Relaxed structures: BP

One point defect at a time was put into strained BP: B vacancy; P vacancy; B-on-P antisite. The perfect cell has 32 atoms. Its lattice was held, and the atoms relaxed.

A neutral P vacancy in BP (Imm2), under -1.2% of biaxial strain in the (110) plane, 32-atom cell, spin-polarized, relaxed in PBEsol (GPAW):
{"group": "Fmm2", "cell": {"a": 12.634, "b": 12.837, "c": 8.934}, "sites": [["B", "8c", 0, 0.1244, 0.6262], ["B", "8c", 0, 0.1334, 0.1204], ["B", "8d", 0.1253, 0, 0.8759], ["B", "8d", 0.1287, 0, 0.3796], ["B", "16e", 0.1251, 0.2494, 0.8756], ["B", "16e", 0.2493, 0.125, 0.6249], ["P", "4a", 0, 0, 0.7498], ["P", "8b", 0.25, 0.25, 0.2494], ["P", "8c", 0, 0.2498, 0.751], ["P", "8d", 0.248, 0, 0.248], ["P", "16e", 0.123, 0.1248, 0.4975], ["P", "16e", 0.1249, 0.1237, 0.0019]]}

A neutral B-on-P antisite in BP (Imm2), under -1.2% of biaxial strain in the (110) plane, 32-atom cell, relaxed in PBEsol (GPAW):
{"group": "Fmm2", "cell": {"a": 12.634, "b": 12.837, "c": 8.934}, "sites": [["B", "4a", 0, 0, 0.2487], ["B", "8c", 0, 0.1164, 0.1353], ["B", "8c", 0, 0.1256, 0.6252], ["B", "8d", 0.1162, 0, 0.366], ["B", "8d", 0.1257, 0, 0.8759], ["B", "16e", 0.1245, 0.2496, 0.8765], ["B", "16e", 0.2496, 0.1245, 0.6247], ["P", "4a", 0, 0, 0.7495], ["P", "8b", 0.25, 0.25, 0.2495], ["P", "8c", 0, 0.2475, 0.2491], ["P", "8d", 0.2473, 0, 0.2498], ["P", "16e", 0.1233, 0.1237, 0.0026], ["P", "16e", 0.1236, 0.1235, 0.4963]]}
